Relaxed structures: RuGe

In RuGe, one Ru atom in 16 was replaced by Cr, Ag or Cd. All runs used one cell of 32 atoms, in which the atoms and the lattice relaxed.

RuGe (P213), relaxed in r2SCAN+rVV10:
{"group": "P2_13", "cell": {"a": 4.838}, "sites": [["Ge", "4a", 0.0866, 0.0866, 0.0866], ["Ru", "4a", 0.1217, 0.6217, 0.8783]]}

RuGe (P213), relaxed in revPBE0:
{"group": "P2_13", "cell": {"a": 4.839}, "sites": [["Ge", "4a", 0.0867, 0.0867, 0.0867], ["Ru", "4a", 0.122, 0.622, 0.878]]}

Cr substituting for Ru in RuGe (P213), 1 in 16, spin-polarized, relaxed in r2SCAN:
{"group": "R3", "cell": {"a": 13.706, "c": 8.44}, "sites": [["Cr", "3a", 0, 0, 0.3577], ["Ge", "3a", 0, 0, 0.6629], ["Ge", "9b", 0.0001, 0.5003, 0.6653], ["Ge", "9b", 0.0536, 0.1977, 0.4504], ["Ge", "9b", 0.0551, 0.6984, 0.4431], ["Ge", "9b", 0.1399, 0.4459, 0.4466], ["Ge", "9b", 0.1401, 0.0264, 0.1072], ["Ru", "9b", 0.0008, 0.503, 0.3738], ["Ru", "9b", 0.001, 0.8747, 0.8753], ["Ru", "9b", 0.0033, 0.3763, 0.8784], ["Ru", "9b", 0.0413, 0.8361, 0.2118], ["Ru", "9b", 0.1738, 0.7102, 0.2079]]}

Cr substituting for Ru in RuGe (P213), 1 in 16, spin-polarized, relaxed in PBEsol:
{"group": "R3", "cell": {"a": 13.631, "c": 8.374}, "sites": [["Cr", "3a", 0, 0, 0.3668], ["Ge", "3a", 0, 0, 0.6587], ["Ge", "9b", 0.0008, 0.5005, 0.6632], ["Ge", "9b", 0.0526, 0.1963, 0.4491], ["Ge", "9b", 0.0548, 0.6979, 0.4438], ["Ge", "9b", 0.1372, 0.0254, 0.1104], ["Ge", "9b", 0.1411, 0.4465, 0.4465], ["Ru", "9b", 0.0032, 0.8765, 0.8759], ["Ru", "9b", 0.0048, 0.3771, 0.8788], ["Ru", "9b", 0.0404, 0.8331, 0.2123], ["Ru", "9b", 0.165, 0.8312, 0.7033], ["Ru", "9b", 0.1733, 0.7108, 0.2081]]}

Cr substituting for Ru in RuGe (P213), 1 in 16, spin-polarized, relaxed in r2SCAN+rVV10 (doubtful):
{"group": "R3", "cell": {"a": 13.661, "c": 8.411}, "sites": [["Cr", "3a", 0, 0, 0.3572], ["Ge", "3a", 0, 0, 0.6621], ["Ge", "9b", 0.0535, 0.1976, 0.4503], ["Ge", "9b", 0.0548, 0.6984, 0.4436], ["Ge", "9b", 0.1399, 0.0259, 0.1073], ["Ge", "9b", 0.1403, 0.446, 0.4466], ["Ge", "9b", 0.1662, 0.8328, 0.9983], ["Ru", "9b", 0.0008, 0.503, 0.3727], ["Ru", "9b", 0.0017, 0.8751, 0.8756], ["Ru", "9b", 0.0039, 0.3767, 0.8784], ["Ru", "9b", 0.0406, 0.8352, 0.2119], ["Ru", "9b", 0.1743, 0.7104, 0.2089]]}

Ag substituting for Ru in RuGe (P213), 1 in 16, relaxed in r2SCAN:
{"group": "R3", "cell": {"a": 13.743, "c": 8.48}, "sites": [["Ag", "3a", 0, 0, 0.3573], ["Ge", "3a", 0, 0, 0.6657], ["Ge", "9b", 0.0528, 0.6956, 0.4467], ["Ge", "9b", 0.0605, 0.2031, 0.448], ["Ge", "9b", 0.14, 0.0246, 0.1039], ["Ge", "9b", 0.1412, 0.4469, 0.445], ["Ge", "9b", 0.1665, 0.8287, 0.9998], ["Ru", "9b", 0.0004, 0.5007, 0.3751], ["Ru", "9b", 0.001, 0.3754, 0.8758], ["Ru", "9b", 0.0015, 0.8752, 0.8764], ["Ru", "9b", 0.0407, 0.8328, 0.2048], ["Ru", "9b", 0.1704, 0.7079, 0.2167]]}

Ag substituting for Ru in RuGe (P213), 1 in 16, relaxed in PBEsol:
{"group": "R3", "cell": {"a": 13.668, "c": 8.432}, "sites": [["Ag", "3a", 0, 0, 0.3546], ["Ge", "3a", 0, 0, 0.6642], ["Ge", "9b", 0.0524, 0.6963, 0.4467], ["Ge", "9b", 0.0589, 0.202, 0.4486], ["Ge", "9b", 0.14, 0.0239, 0.1041], ["Ge", "9b", 0.1417, 0.4469, 0.4455], ["Ge", "9b", 0.1665, 0.8292, 0.9987], ["Ru", "9b", 0.0007, 0.5011, 0.3725], ["Ru", "9b", 0.0029, 0.3764, 0.8768], ["Ru", "9b", 0.0031, 0.8758, 0.8772], ["Ru", "9b", 0.0396, 0.8311, 0.2064], ["Ru", "9b", 0.1725, 0.7093, 0.2173]]}

Ag substituting for Ru in RuGe (P213), 1 in 16, relaxed in r2SCAN+rVV10:
{"group": "R3", "cell": {"a": 13.691, "c": 8.449}, "sites": [["Ag", "3a", 0, 0, 0.3558], ["Ge", "3a", 0, 0, 0.6648], ["Ge", "9b", 0.0526, 0.696, 0.4465], ["Ge", "9b", 0.0597, 0.2024, 0.4485], ["Ge", "9b", 0.14, 0.0244, 0.104], ["Ge", "9b", 0.1415, 0.4469, 0.4453], ["Ge", "9b", 0.1665, 0.829, 0.9993], ["Ru", "9b", 0.0005, 0.5008, 0.374], ["Ru", "9b", 0.0018, 0.3758, 0.8763], ["Ru", "9b", 0.0023, 0.8755, 0.8768], ["Ru", "9b", 0.0403, 0.8321, 0.2055], ["Ru", "9b", 0.1715, 0.7086, 0.2169]]}

Cd substituting for Ru in RuGe (P213), 1 in 16, relaxed in r2SCAN:
{"group": "R3", "cell": {"a": 13.752, "c": 8.51}, "sites": [["Cd", "3a", 0, 0, 0.3495], ["Ge", "3a", 0, 0, 0.6665], ["Ge", "9b", 0.0525, 0.6962, 0.4461], ["Ge", "9b", 0.0626, 0.2067, 0.4514], ["Ge", "9b", 0.1413, 0.4476, 0.4443], ["Ge", "9b", 0.1422, 0.0247, 0.0999], ["Ge", "9b", 0.1667, 0.8287, 0.0009], ["Ru", "9b", 0.001, 0.5019, 0.3759], ["Ru", "9b", 0.0012, 0.8748, 0.8764], ["Ru", "9b", 0.0018, 0.3751, 0.8771], ["Ru", "9b", 0.0413, 0.8343, 0.2056], ["Ru", "9b", 0.1718, 0.7089, 0.217]]}

Cd substituting for Ru in RuGe (P213), 1 in 16, relaxed in PBEsol:
{"group": "R3", "cell": {"a": 13.677, "c": 8.468}, "sites": [["Cd", "3a", 0, 0, 0.3484], ["Ge", "3a", 0, 0, 0.6656], ["Ge", "9b", 0.0521, 0.6969, 0.446], ["Ge", "9b", 0.061, 0.2061, 0.4515], ["Ge", "9b", 0.1414, 0.4473, 0.4451], ["Ge", "9b", 0.1422, 0.0238, 0.1], ["Ge", "9b", 0.1668, 0.8292, 0.9996], ["Ru", "9b", 0.0014, 0.5025, 0.3733], ["Ru", "9b", 0.0026, 0.8753, 0.8771], ["Ru", "9b", 0.0042, 0.3769, 0.8786], ["Ru", "9b", 0.0398, 0.8325, 0.207], ["Ru", "9b", 0.1737, 0.7101, 0.2172]]}

Cd substituting for Ru in RuGe (P213), 1 in 16, relaxed in r2SCAN+rVV10:
{"group": "R3", "cell": {"a": 13.702, "c": 8.481}, "sites": [["Cd", "3a", 0, 0, 0.3485], ["Ge", "3a", 0, 0, 0.6658], ["Ge", "9b", 0.0524, 0.6967, 0.4457], ["Ge", "9b", 0.0616, 0.2057, 0.4522], ["Ge", "9b", 0.1416, 0.4476, 0.4445], ["Ge", "9b", 0.1421, 0.0245, 0.1], ["Ge", "9b", 0.1666, 0.8289, 0.0003], ["Ru", "9b", 0.0011, 0.502, 0.3746], ["Ru", "9b", 0.002, 0.8751, 0.8768], ["Ru", "9b", 0.0029, 0.3753, 0.8776], ["Ru", "9b", 0.0408, 0.8336, 0.2063], ["Ru", "9b", 0.1731, 0.7098, 0.2172]]}

Cd substituting for Ru in RuGe (P213), 1 in 16, relaxed in revPBE0:
{"group": "R3", "cell": {"a": 13.711, "c": 8.484}, "sites": [["Cd", "3a", 0, 0, 0.3495], ["Ge", "3a", 0, 0, 0.6652], ["Ge", "9b", 0.052, 0.6959, 0.4464], ["Ge", "9b", 0.0625, 0.2072, 0.4522], ["Ge", "9b", 0.1417, 0.0245, 0.1005], ["Ge", "9b", 0.1418, 0.4481, 0.4447], ["Ge", "9b", 0.1668, 0.8285, 0.9999], ["Ru", "9b", 0.0008, 0.5016, 0.3747], ["Ru", "9b", 0.0019, 0.8756, 0.8763], ["Ru", "9b", 0.0026, 0.3754, 0.8777], ["Ru", "9b", 0.0412, 0.8337, 0.2049], ["Ru", "9b", 0.1719, 0.709, 0.2178]]}

Cd substituting for Ru in RuGe (P213), 1 in 16, relaxed in HSE06:
{"group": "R3", "cell": {"a": 13.674, "c": 8.462}, "sites": [["Cd", "3a", 0, 0, 0.3494], ["Ge", "3a", 0, 0, 0.6652], ["Ge", "9b", 0.0521, 0.696, 0.4464], ["Ge", "9b", 0.0624, 0.207, 0.4521], ["Ge", "9b", 0.1417, 0.448, 0.4447], ["Ge", "9b", 0.1418, 0.0245, 0.1004], ["Ge", "9b", 0.1667, 0.8286, 0], ["Ru", "9b", 0.0008, 0.5017, 0.3746], ["Ru", "9b", 0.0019, 0.8756, 0.8764], ["Ru", "9b", 0.0027, 0.3755, 0.8778], ["Ru", "9b", 0.0411, 0.8336, 0.2051], ["Ru", "9b", 0.1721, 0.7092, 0.2178]]}
